Computed properties of Hf4TaC5 (I4/mmm)

Hf4TaC5 was modelled from Zr4TaC5 (I4/mmm; itself made from ZrC by substitution) by replacing Zr by Hf.

How was it computed?
Structure relaxed by PBEsol in the program Quantum ESPRESSO. Relaxed separately: the machine-learned potential MACE-MPA-0.

Computing times, on virtual CPUs of a shared server
Method | k-points | One run
PBEsol (Quantum ESPRESSO) | 9×9×9 | 2.7 min on 8 CPUs
MS2 (VASP) | 9×9×9 | not given
MACE-MPA-0 | n/a | under 1 s on 1 CPU
One run is the wall time to compute the 10-atom cell from scratch, at fixed geometry with those k-points, plus any analysis of its bands, orbitals and charges, which differs between methods.

The density of states is a broadened average over interpolated bands, and can be 20% or more from the value at the Fermi level itself. The formation energy's elemental references include diamond-cubic C.

Where are the atoms?
The crystal is tetragonal (I4/mmm). Its primitive cell in POSCAR format:
Hf4TaC5
1.0
0 0 3.2359
-3.2359 0 0
1.618 -11.4168 1.618
C Hf Ta
5 4 1
Direct
0.6994 0.3006 0.6011
0.0971 0.9029 0.8059
0.5 0.5 0
0.9029 0.0971 0.1941
0.3006 0.6994 0.3989
0.8004 0.1996 0.3993
0.1996 0.8004 0.6007
0.5992 0.4008 0.8016
0.4008 0.5992 0.1984
0 0 0

What does the calculation predict?
Property | Method and value
Formation energy (eV/atom) | PBEsol gives −0.967, MACE-MPA-0 gives −0.968
Volume per atom (Å³) | PBEsol gives 11.95, MACE-MPA-0 gives 12.23
Bulk modulus (GPa) | MACE-MPA-0 gives 306
Density of states at E_F (states/eV per atom) | PBEsol gives 0.18

It has no band gap in PBEsol, and the states at the Fermi level are mainly C p and Hf d.

What has been measured?
A sample of this composition has been made, with a cell that fits Fm-3m (Cedillos et al., 2015).

What is known of its stability?
At 0 K, MACE-MPA-0 finds no imaginary vibration in a supercell of 40 atoms.